Crystal record: LaY3Al8 (I-42d)

This crystal was derived from YAl2 (Fd-3m) by replacing 25% of the Y by La in an ordered pattern, then rearranging the La and Y atoms into a pattern of space group I-42d.

VASP relaxed the cell in PBE, with PBE PAW potentials (Al, Y_sv, La), a 450 eV cutoff, Gaussian smearing of 0.1 eV. A copy was also relaxed with the machine-learned potential PET-OMat-S.

Computing times, on virtual CPUs of a shared server
Method | k-points | One run
PBE (VASP) | 4×4×4 | 3.7 min on 4 CPUs
PET-OMat-S | n/a | under 1 s on 1 CPU
One run is the wall time to compute the 24-atom cell from scratch, at fixed geometry with those k-points, plus any analysis of its bands, orbitals and charges, which differs between methods.

The density of states is a broadened average over interpolated bands, and can be 20% or more from the value at the Fermi level itself. The orbitals' densities at the program's own Fermi level add up to more than the PBE density of states. Two such values in three are over 10% too low, and some by half. The k-mesh alone can make changes of about 3% in the density of states, so its trend here is hardly resolved.

data_LaY3Al8
_symmetry_space_group_name_H-M 'I-42d'
_symmetry_Int_Tables_number 122
_cell_length_a 7.944
_cell_length_b 7.944
_cell_length_c 15.903
_cell_angle_alpha 90
_cell_angle_beta 90
_cell_angle_gamma 90
loop_
_atom_site_label
_atom_site_fract_x
_atom_site_fract_y
_atom_site_fract_z
Al1 0.1289 0.1232 0.1885
Al2 0.3789 0.1266 0.0635
La1 0 0 0
Y1 0 0 0.5
Y2 0.25 0.2492 0.375

Formation energy (eV/atom): PBE gives −0.519, PET-OMat-S gives −0.526
Volume per atom (Å³): PBE gives 20.91, PET-OMat-S gives 20.94
Bulk modulus (GPa): PET-OMat-S gives 72
Density of states within 0.4 eV of E_F (states/eV per atom): PBE gives 0.53

It has no band gap in PBE.

At 0 K, PET-OMat-S finds no imaginary vibration at the zone centre. In PBE another ordering, of space group C2/m, lies 3 meV/atom lower.